Relaxed structures: Cu2CdSiTe4

In Cu2CdSiTe4, every Si atom was replaced by Ge or Sn. Each began in the structure of Cu2CdSiTe4, and the atoms and the lattice relaxed within its symmetry.

Cu2CdSiTe4 (Ama2), relaxed in r2SCAN (VASP):
{"group": "Ama2", "cell": {"a": 8.577, "b": 8.629, "c": 12.157}, "sites": [["Cd", "4a", 0, 0, 0.9933], ["Cu", "4a", 0, 0, 0.5056], ["Cu", "4b", 0.25, 0.2361, 0.7508], ["Si", "4b", 0.25, 0.2581, 0.2494], ["Te", "4b", 0.25, 0.002, 0.1418], ["Te", "4b", 0.25, 0.4957, 0.1226], ["Te", "8c", 0.0035, 0.2319, 0.3683]]}

Cu2CdGeTe4 (Ama2), relaxed in r2SCAN (VASP):
{"group": "Ama2", "cell": {"a": 8.626, "b": 8.693, "c": 12.275}, "sites": [["Cd", "4a", 0, 0, 0.9946], ["Cu", "4a", 0, 0, 0.5044], ["Cu", "4b", 0.25, 0.2363, 0.7506], ["Ge", "4b", 0.25, 0.2605, 0.2493], ["Te", "4b", 0.25, 0.0056, 0.6181], ["Te", "4b", 0.25, 0.4962, 0.6407], ["Te", "8c", 0.0042, 0.2676, 0.8712]]}

Cu2CdGeTe4 (Ama2), relaxed in PBEsol (VASP):
{"group": "Ama2", "cell": {"a": 8.569, "b": 8.622, "c": 12.15}, "sites": [["Cd", "4a", 0, 0, 0.9947], ["Cu", "4a", 0, 0, 0.5046], ["Cu", "4b", 0.25, 0.2374, 0.7507], ["Ge", "4b", 0.25, 0.2615, 0.2494], ["Te", "4b", 0.25, 0.009, 0.6166], ["Te", "4b", 0.25, 0.4944, 0.6405], ["Te", "8c", 0.0065, 0.2684, 0.8718]]}

Cu2CdSnTe4 (Ama2), relaxed in PBEsol (VASP):
{"group": "Ama2", "cell": {"a": 8.713, "b": 8.762, "c": 12.342}, "sites": [["Cd", "4a", 0, 0, 0.9943], ["Cu", "4a", 0, 0, 0.5049], ["Cu", "4b", 0.25, 0.2371, 0.7507], ["Sn", "4b", 0.25, 0.2625, 0.2493], ["Te", "4b", 0.25, 0.0206, 0.6122], ["Te", "4b", 0.25, 0.4827, 0.6356], ["Te", "8c", 0.018, 0.2687, 0.8764]]}

Cu2CdGeTe4 (Ama2), held on the lattice of Cu2CdSiTe4, relaxed in r2SCAN (VASP):
{"group": "Ama2", "cell": {"a": 8.577, "b": 8.629, "c": 12.158}, "sites": [["Cd", "4a", 0, 0, 0.9944], ["Cu", "4a", 0, 0, 0.5047], ["Cu", "4b", 0.25, 0.2362, 0.7507], ["Ge", "4b", 0.25, 0.2607, 0.2494], ["Te", "4b", 0.25, 0.0057, 0.6179], ["Te", "4b", 0.25, 0.4959, 0.6406], ["Te", "8c", 0.0043, 0.268, 0.8711]]}

Cu2CdGeTe4 (Ama2), held on the lattice of Cu2CdSiTe4, relaxed in PBEsol (VASP):
{"group": "Ama2", "cell": {"a": 8.506, "b": 8.554, "c": 12.055}, "sites": [["Cd", "4a", 0, 0, 0.9946], ["Cu", "4a", 0, 0, 0.5047], ["Cu", "4b", 0.25, 0.2367, 0.7508], ["Ge", "4b", 0.25, 0.2619, 0.2494], ["Te", "4b", 0.25, 0.0091, 0.6164], ["Te", "4b", 0.25, 0.4941, 0.6406], ["Te", "8c", 0.0066, 0.2686, 0.8718]]}
